Relaxed structures: AuHS

Sheets with different numbers of (100) layers were taken from layered AuHS, stacked as in the bulk. Indices refer to the conventional cell of the ordered crystal (Aem2). Each sheet stands free in vacuum, and its atoms and in-plane lattice relaxed.

AuHS (Aem2), relaxed in HSE06+D3 (VASP):
{"group": "Aem2", "cell": {"a": 4.838, "b": 7.199, "c": 6.395}, "sites": [["Au", "4a", 0, 0, 0.4975], ["H", "4c", 0.4014, 0.25, 0.3149], ["S", "4c", 0.2961, 0.25, 0.5103]]}

AuHS (Aem2), relaxed in vdW-DF3-opt2 (Quantum ESPRESSO):
{"group": "Aem2", "cell": {"a": 4.902, "b": 7.128, "c": 6.196}, "sites": [["Au", "4a", 0, 0, 0.0014], ["H", "4c", 0.4033, 0.25, 0.3066], ["S", "4c", 0.304, 0.25, 0.5146]]}

A sheet of AuHS (Aem2), 1 layer, relaxed in HSE06+D3 (VASP):
6
Lattice="4.53 0.3002 0 -0.3418 4.527 0 0 0 16.9072" pbc="T T F"
H 4.115 2.282 6.447
S 3.263 1.301 6.788
Au 2.083 2.401 8.454
Au 4.177 4.814 8.454
S 0.828 3.414 10.119
H 1.679 4.396 10.46

A sheet of AuHS (Aem2), 1 layer, relaxed in rVV10 (our DFT code):
6
Lattice="4.4729 0.2182 0 -0.4149 4.459 0 0 0 16.9072" pbc="T T F"
H 4.058 2.209 6.412
S 3.19 1.209 6.723
Au 2.002 2.308 8.454
Au 4.031 4.646 8.454
S 0.747 3.329 10.184
H 1.614 4.329 10.495

A sheet of AuHS (Aem2), 1 layer, relaxed in r2SCAN+D3(BJ) (our DFT code):
6
Lattice="4.3463 0.2455 0 -0.3701 4.3375 0 0 0 16.9072" pbc="T T F"
H 3.963 2.186 6.401
S 3.104 1.196 6.72
Au 1.96 2.259 8.454
Au 3.948 4.551 8.454
S 0.746 3.242 10.187
H 1.605 4.232 10.507

A sheet of AuHS (Aem2), 1 layer, relaxed in vdW-DF3-opt2 (Quantum ESPRESSO):
6
Lattice="4.3094 0.2606 0 -0.3498 4.3031 0 0 0 16.9072" pbc="T T F"
H 3.95 2.199 6.38
S 3.076 1.192 6.677
Au 1.946 2.243 8.454
Au 3.925 4.524 8.454
S 0.746 3.213 10.23
H 1.62 4.22 10.527

A sheet of AuHS (Aem2), 2 layers, relaxed in HSE06+D3 (VASP):
12
Lattice="4.662 0.1841 0 -0.4754 4.6413 0 0 0 21.7286" pbc="T T F"
H 4.208 2.256 6.36
S 3.358 1.275 6.704
Au 4.653 0.195 8.288
Au 2.105 2.405 8.288
S 0.735 3.442 9.826
H 1.555 4.386 10.332
H 4.123 2.158 11.396
S 3.304 1.214 11.903
Au 2.084 2.423 13.441
Au -0.464 4.634 13.441
S 0.789 3.504 15.025
H 1.64 4.484 15.369

A sheet of AuHS (Aem2), 2 layers, relaxed in rVV10 (our DFT code):
12
Lattice="4.6488 0.0998 0 -0.5569 4.6164 0 0 0 21.7286" pbc="T T F"
H 4.184 2.193 6.348
S 3.316 1.192 6.657
Au 2.044 2.331 8.287
Au 4.065 4.711 8.287
S 0.662 3.393 9.866
H 1.503 4.361 10.344
H 4.106 2.103 11.385
S 3.265 1.134 11.862
Au 2.019 2.352 13.441
Au 4.09 4.689 13.441
S 0.713 3.451 15.071
H 1.581 4.451 15.38

A sheet of AuHS (Aem2), 2 layers, relaxed in r2SCAN+D3(BJ) (our DFT code):
12
Lattice="4.5014 0.1401 0 -0.4962 4.4762 0 0 0 21.7286" pbc="T T F"
H 4.08 2.178 6.27
S 3.219 1.186 6.582
Au 2.002 2.277 8.234
Au 3.974 4.611 8.234
S 0.668 3.294 9.827
H 1.497 4.25 10.315
H 3.996 2.082 11.413
S 3.166 1.126 11.901
Au 1.971 2.303 13.495
Au 4.004 4.585 13.495
S 0.72 3.354 15.147
H 1.581 4.346 15.459

A sheet of AuHS (Aem2), 2 layers, relaxed in vdW-DF3-opt2 (Quantum ESPRESSO):
12
Lattice="4.4881 0.1445 0 -0.49 4.4636 0 0 0 21.7286" pbc="T T F"
H 4.09 2.199 6.244
S 3.213 1.19 6.526
Au 1.994 2.265 8.209
Au 3.96 4.597 8.209
S 0.655 3.27 9.833
H 1.5 4.243 10.316
H 3.989 2.083 11.413
S 3.145 1.11 11.895
Au 1.961 2.293 13.52
Au 3.993 4.569 13.52
S 0.724 3.349 15.203
H 1.601 4.359 15.484

A sheet of AuHS (Aem2), 3 layers, relaxed in HSE06+D3 (VASP):
18
Lattice="4.7132 0.1427 0 -0.5235 4.6862 0 0 0 26.55" pbc="T T F"
H 4.241 2.243 6.32
S 3.391 1.264 6.67
Au -0.001 0.019 8.216
Au 2.113 2.416 8.216
S 0.723 3.479 9.717
H 1.542 4.422 10.226
H 4.164 2.155 11.265
S 3.342 1.207 11.761
Au 2.091 2.409 13.275
Au 4.185 4.824 13.275
S 0.724 3.479 14.789
H 1.546 4.426 15.285
H 4.16 2.15 16.324
S 3.342 1.207 16.833
Au 0.019 0.002 18.334
Au 2.094 2.433 18.334
S 0.773 3.536 19.88
H 1.623 4.515 20.23

A sheet of AuHS (Aem2), 3 layers, relaxed in rVV10 (our DFT code):
18
Lattice="4.7116 0.064 0 -0.6012 4.6736 0 0 0 26.55" pbc="T T F"
H 4.229 2.191 6.331
S 3.361 1.191 6.643
Au 4.694 0.067 8.232
Au 2.061 2.351 8.232
S 0.654 3.437 9.77
H 1.493 4.405 10.254
H 4.154 2.105 11.25
S 3.312 1.134 11.721
Au 2.038 2.349 13.275
Au 4.094 4.718 13.275
S 0.656 3.439 14.828
H 1.498 4.41 15.3
H 4.15 2.1 16.296
S 3.311 1.133 16.78
Au 2.037 2.372 18.318
Au -0.596 4.656 18.318
S 0.705 3.496 19.907
H 1.572 4.496 20.219

A sheet of AuHS (Aem2), 3 layers, relaxed in r2SCAN+D3(BJ) (our DFT code):
18
Lattice="4.5796 0.088 0 -0.5589 4.5463 0 0 0 26.55" pbc="T T F"
H 4.129 2.164 6.243
S 3.27 1.174 6.565
Au 4.557 0.091 8.163
Au 2.016 2.295 8.163
S 0.652 3.347 9.703
H 1.48 4.301 10.2
H 4.054 2.077 11.234
S 3.222 1.119 11.717
Au 1.991 2.295 13.275
Au 4.002 4.612 13.275
S 0.653 3.348 14.833
H 1.485 4.306 15.316
H 4.049 2.072 16.35
S 3.221 1.117 16.847
Au 1.988 2.32 18.387
Au -0.553 4.524 18.387
S 0.701 3.403 19.985
H 1.56 4.393 20.307

A sheet of AuHS (Aem2), 3 layers, relaxed in vdW-DF3-opt2 (Quantum ESPRESSO):
18
Lattice="4.5868 0.0794 0 -0.5684 4.5522 0 0 0 26.55" pbc="T T F"
H 4.154 2.185 6.237
S 3.279 1.176 6.526
Au 4.56 0.08 8.144
Au 2.014 2.29 8.144
S 0.636 3.336 9.703
H 1.479 4.308 10.194
H 4.061 2.077 11.223
S 3.214 1.1 11.696
Au 1.98 2.282 13.275
Au 3.99 4.598 13.275
S 0.636 3.337 14.854
H 1.484 4.314 15.327
H 4.056 2.071 16.356
S 3.213 1.1 16.847
Au 1.983 2.316 18.406
Au -0.564 4.526 18.406
S 0.701 3.412 20.024
H 1.577 4.421 20.313
